Relaxed structures: Ga3AlN2As2

One point defect at a time was put into Ga3AlN2As2: As vacancy (next to 3 Al and 1 Ga); As interstitial. The perfect cell has 32 atoms. Its lattice was held, and the atoms relaxed.

A neutral As vacancy (next to 3 Al and 1 Ga) in Ga3AlN2As2 (P3m1), 32-atom cell, relaxed in PBE (VASP):
{"group": "P3m1", "cell": {"a": 7.25, "c": 12.131}, "sites": [["Al", "1c", "2/3", "1/3", 0.2278], ["Al", "3d", 0.1459, 0.2918, 0.2249], ["As", "1a", 0, 0, 0.8137], ["As", "3d", 0.0059, 0.503, 0.3133], ["As", "3d", 0.5001, 0.0001, 0.8208], ["Ga", "1a", 0, 0, 0.0208], ["Ga", "1a", 0, 0, 0.4903], ["Ga", "1c", "2/3", "1/3", 0.7239], ["Ga", "3d", 0.0004, 0.5002, 0.0274], ["Ga", "3d", 0.01, 0.505, 0.5188], ["Ga", "3d", 0.1687, 0.3373, 0.7219], ["N", "1c", "2/3", "1/3", 0.0707], ["N", "1c", "2/3", "1/3", 0.5636], ["N", "3d", 0.1651, 0.3303, 0.0685], ["N", "3d", 0.1761, 0.3522, 0.5628]]}

A neutral As interstitial in Ga3AlN2As2 (P3m1), 32-atom cell, relaxed in PBE (VASP):
33
Lattice="3.6248 -6.2783 0 -7.2495 0 0 0 0 -12.1308" pbc="T T T"
As 1.917 -5.307 -9.968
As -3.546 -2.111 -9.909
As 0.095 -2.196 -9.755
As -1.701 -5.233 -9.74
Ga -5.296 -3.24 -8.761
Ga -7.188 -0.038 -8.763
Ga -1.784 -3.137 -8.684
Ga -3.497 -0.042 -8.738
N -5.31 -3.177 -6.818
N -1.78 -3.135 -6.754
N -3.569 -0.064 -6.795
N -7.218 -0.026 -6.808
Ga 1.863 -5.25 -6.285
Ga 0.054 -2.146 -6.31
Ga -1.763 -5.241 -6.25
Ga -3.568 -2.116 -6.22
As 0.977 -4.852 -4.04
As -2.203 -5.084 -3.852
As 0.11 -1.956 -3.905
As -3.538 -1.977 -3.706
Al 2.881 -6.027 -3.308
Al -5.381 -3.018 -2.6
Al -1.658 -3.001 -2.629
Al -0.558 -6.275 -2.517
N -0.882 -0.011 -1.531
As -6.414 -0.438 -1.035
N 0.018 -6.177 -0.705
N 1.924 -3.332 -0.743
N -1.601 -3.129 -0.732
Ga 1.722 -5.26 -0.362
Ga -3.437 -2.059 -0.252
Ga -1.517 -5.007 -0.006
Ga 0.23 -2.484 -0.027
